Relaxed structures: La2CuO4

In La2CuO4, one La atom in 8 was replaced by Sr or Ba. All runs used one cell of 28 atoms, in which the atoms and the lattice relaxed.

Sr substituting for La in La2CuO4 (Cmce), 1 in 8, relaxed in r2SCAN:
28
Lattice="-2.6558 -6.6011 0.0076 -5.3102 0.0059 -5.3518 5.3104 0.007 -5.3519" pbc="T T T"
Cu -0.003 0.005 -10.699
O -1.328 -6.534 -9.351
O -3.968 -6.559 -9.333
O -2.662 -2.417 -8.17
La -0.001 -1.847 -8.057
Cu 0 -6.568 -8.01
La -2.658 -4.757 -7.971
O -0.004 -4.182 -8.012
O -3.978 -0.075 -6.683
O -1.336 -0.067 -6.688
O 1.32 -0.09 -6.703
O -2.748 -4.187 -5.523
O 2.75 -4.16 -5.524
Sr 0 -4.757 -5.363
La -5.311 -4.72 -5.345
La -2.647 -1.845 -5.319
La 2.649 -1.818 -5.313
Cu 0.003 -0.008 -5.345
O -5.297 -2.364 -5.196
O -0.015 -2.304 -5.201
O -3.988 -6.523 -3.995
O -1.341 -6.546 -3.976
O -2.651 -2.421 -2.843
Cu -0.001 -6.574 -2.663
La 0.001 -1.853 -2.72
La -2.653 -4.759 -2.619
O 0.002 -4.187 -2.477
O -1.315 -0.105 -1.348

Sr substituting for La in La2CuO4 (Cmce), 1 in 8, relaxed in PBEsol:
28
Lattice="-2.6409 -6.5091 0.0061 -5.2805 0.0047 -5.3572 5.2802 0.0058 -5.3569" pbc="T T T"
Cu -0.004 0.004 -10.709
O -1.323 -6.431 -9.361
O -3.946 -6.449 -9.343
O -2.651 -2.385 -8.225
La -0.001 -1.819 -8.078
Cu -0.001 -6.471 -8.018
La -2.645 -4.699 -7.969
O -0.006 -4.133 -7.986
O -3.954 -0.097 -6.687
O -1.328 -0.092 -6.695
O 1.312 -0.11 -6.709
O -2.736 -4.135 -5.568
O 2.742 -4.1 -5.571
La -5.284 -4.661 -5.359
Sr -0.001 -4.691 -5.381
Cu 0.002 -0.011 -5.351
La -2.634 -1.815 -5.31
La 2.636 -1.785 -5.305
O -5.266 -2.334 -5.16
O -0.013 -2.268 -5.168
O -3.967 -6.417 -4.001
O -1.337 -6.432 -3.976
O -2.634 -2.386 -2.89
Cu -0.002 -6.48 -2.665
La 0.002 -1.822 -2.733
La -2.638 -4.699 -2.61
O 0.003 -4.132 -2.445
O -1.304 -0.12 -1.352

Sr substituting for La in La2CuO4 (Cmce), 1 in 8, relaxed in HSE06:
28
Lattice="-2.6388 -6.6207 0.0104 -5.2772 0.0085 -5.3656 5.277 0.0091 -5.3654" pbc="T T T"
Cu -0.003 0.008 -10.725
O -1.317 -6.522 -9.369
O -3.945 -6.546 -9.349
O -2.65 -2.434 -8.267
La -0.001 -1.857 -8.097
Cu -5.278 -6.592 -8.028
Cu 0 -6.583 -8.024
La -2.643 -4.755 -7.973
O -0.009 -4.173 -7.985
O -3.951 -0.102 -6.701
O -1.327 -0.1 -6.704
O 1.313 -0.125 -6.719
O -2.745 -4.166 -5.613
O 2.744 -4.155 -5.604
Sr 0 -4.764 -5.387
La -5.277 -4.716 -5.361
Cu 0.004 -0.003 -5.357
La -2.627 -1.851 -5.315
La 2.63 -1.831 -5.311
O -5.268 -2.379 -5.141
O -0.013 -2.339 -5.137
O -3.961 -6.505 -3.999
O -1.332 -6.53 -3.979
O -2.628 -2.445 -2.917
La 0 -1.868 -2.745
La -2.632 -4.764 -2.605
O 0.002 -4.184 -2.42
O -1.31 -0.136 -1.352

Ba substituting for La in La2CuO4 (Cmce), 1 in 8, relaxed in r2SCAN:
28
Lattice="-2.662 -6.6586 0.014 -5.3256 0.0126 -5.3781 5.3257 0.0113 -5.3782" pbc="T T T"
Cu 0.001 -0.002 -10.743
O -1.33 -6.574 -9.383
O -1.298 -0.018 -9.356
O -2.683 -2.452 -8.223
O -0.016 -4.189 -8.115
La 0.002 -1.848 -8.109
Cu -5.325 -6.635 -8.031
Cu 0.002 -6.62 -8.041
La -2.671 -4.788 -7.982
O -3.985 -0.054 -6.703
O -1.349 -0.056 -6.715
O 1.32 -0.135 -6.749
O -2.791 -4.206 -5.583
O 2.801 -4.157 -5.591
Ba 0.002 -4.756 -5.356
La -5.322 -4.74 -5.356
Cu -0.003 -0.042 -5.363
La -2.674 -1.837 -5.336
La 2.675 -1.824 -5.323
O -5.291 -2.361 -5.234
O -0.036 -2.22 -5.232
O -4.003 -6.552 -3.995
O 1.301 0 -3.963
O -2.643 -2.46 -2.905
La -0.001 -1.857 -2.706
La -2.644 -4.796 -2.622
O 0.001 -4.209 -2.476
O -1.307 -0.144 -1.363

Ba substituting for La in La2CuO4 (Cmce), 1 in 8, relaxed in PBEsol:
28
Lattice="-2.6477 -6.5602 0.0118 -5.2959 0.0102 -5.3764 5.2959 0.0098 -5.3764" pbc="T T T"
Cu -0.001 -0.001 -10.739
O -1.324 -6.473 -9.384
O -1.285 -0.005 -9.347
O -2.676 -2.419 -8.262
O -0.021 -4.143 -8.091
La 0.005 -1.822 -8.117
Cu -5.297 -6.533 -8.029
Cu 0.001 -6.508 -8.037
La -2.657 -4.731 -7.974
O -3.964 -0.071 -6.699
O -1.342 -0.078 -6.712
O 1.311 -0.146 -6.747
O -2.775 -4.158 -5.606
O 2.79 -4.094 -5.622
La -5.295 -4.68 -5.361
Ba 0.002 -4.687 -5.358
Cu -0.002 -0.041 -5.362
La -2.663 -1.806 -5.321
La 2.663 -1.79 -5.308
O -5.26 -2.334 -5.199
O -0.031 -2.18 -5.205
O -3.981 -6.449 -3.997
O -1.358 -6.543 -3.945
O -2.63 -2.423 -2.939
La -0.001 -1.824 -2.714
La -2.629 -4.733 -2.613
O 0 -4.153 -2.459
O -1.297 -0.149 -1.363

Ba substituting for La in La2CuO4 (Cmce), 1 in 8, relaxed in HSE06:
28
Lattice="-2.6381 -6.6776 0.0174 -5.2933 0.0215 -5.3865 5.2902 0.0091 -5.3834" pbc="T T T"
O -1.308 -6.577 -9.384
O -1.294 0.001 -9.364
O -2.708 -2.46 -8.311
O -0.085 -4.177 -8.09
La 0.007 -1.853 -8.139
Cu -2.64 0.024 -8.05
Cu 0.014 -6.641 -8.044
La -2.633 -4.777 -7.987
O 1.324 -0.172 -6.749
O -3.946 -0.07 -6.71
O -1.33 -0.082 -6.727
O -2.782 -4.17 -5.667
O 2.794 -4.164 -5.64
Ba 0.009 -4.772 -5.366
La -5.276 -4.728 -5.359
Cu -5.285 -0.012 -5.372
Cu 0.002 -0.03 -5.366
La -2.644 -1.842 -5.327
La 2.657 -1.838 -5.315
O -5.261 -2.367 -5.183
O -0.046 -2.265 -5.153
O -3.967 -6.51 -3.993
O -1.341 -6.646 -3.944
O -2.641 -2.479 -2.956
La 0.01 -1.875 -2.734
La -2.589 -4.8 -2.6
O -0.036 -4.215 -2.439
O -1.294 -0.161 -1.373
